Relaxed structures: W3MoSi8

One point defect at a time was put into W3MoSi8: Si vacancy (next to 2 Mo, 5 Si and 3 W); W vacancy (site 1 of 2); W vacancy (site 2 of 2). The perfect cell has 24 atoms. Its lattice was held, and the atoms relaxed.

A neutral Si vacancy (next to 2 Mo, 5 Si and 3 W) in W3MoSi8 (Pmmm), 24-atom cell, relaxed in PBE (GPAW):
23
Lattice="6.4546 0 0 3.2273 -6.4584 0 -3.2273 0 -7.8746" pbc="T T T"
W 0 -1.595 -7.866
W 3.227 -1.635 -7.867
Si 1.565 -6.4 -6.527
Si 4.89 -6.4 -6.527
Si 1.569 -3.286 -6.529
Si 4.886 -3.286 -6.529
Si 0 -1.673 -5.25
Si 3.227 -4.852 -5.231
Si 3.227 -1.546 -5.249
W 1.645 -3.197 -3.922
W 4.81 -3.197 -3.922
Mo -1.579 -0.037 -3.92
Mo 1.579 -0.037 -3.92
Si 6.455 -4.85 -2.763
Si 3.227 -4.851 -2.634
Si 0 -1.59 -2.635
Si 3.227 -1.615 -2.637
Si 1.606 -3.229 -1.315
Si 4.849 -3.229 -1.315
Si 1.62 0 -1.314
Si 4.834 0 -1.314
W 3.227 -4.844 -0.045
W 6.455 -4.846 -0.031

A neutral W vacancy (site 1 of 2) in W3MoSi8 (Pmmm), 24-atom cell, relaxed in PBE (GPAW):
{"group": "Fmm2", "cell": {"a": 6.455, "b": 15.749, "c": 12.917}, "sites": [["Mo", "8b", 0.25, 0.25, 0.4995], ["Si", "8c", 0, 0.1662, 0.1277], ["Si", "8c", 0, 0.1665, 0.6217], ["Si", "8c", 0, 0.1671, 0.8755], ["Si", "8c", 0, 0.1676, 0.3753], ["Si", "16e", 0.2408, 0.0808, 0.9973], ["Si", "16e", 0.2411, 0.0809, 0.7526], ["W", "4a", 0, 0, 0.1246], ["W", "4a", 0, 0, 0.3751], ["W", "4a", 0, 0, 0.6254], ["W", "8b", 0.25, 0.25, 0.2505]]}

A neutral W vacancy (site 2 of 2) in W3MoSi8 (Pmmm), 24-atom cell, relaxed in PBE (GPAW):
{"group": "Fmmm", "cell": {"a": 6.455, "b": 12.917, "c": 15.749}, "sites": [["Mo", "8h", 0, 0.2498, 0], ["Si", "8i", 0, 0, 0.1665], ["Si", "8i", 0, 0, 0.3327], ["Si", "16m", 0, 0.2475, 0.334], ["Si", "32p", 0.2411, 0.1228, 0.0807], ["W", "4b", 0, 0, 0.5], ["W", "16k", 0.25, 0.1245, 0.25]]}
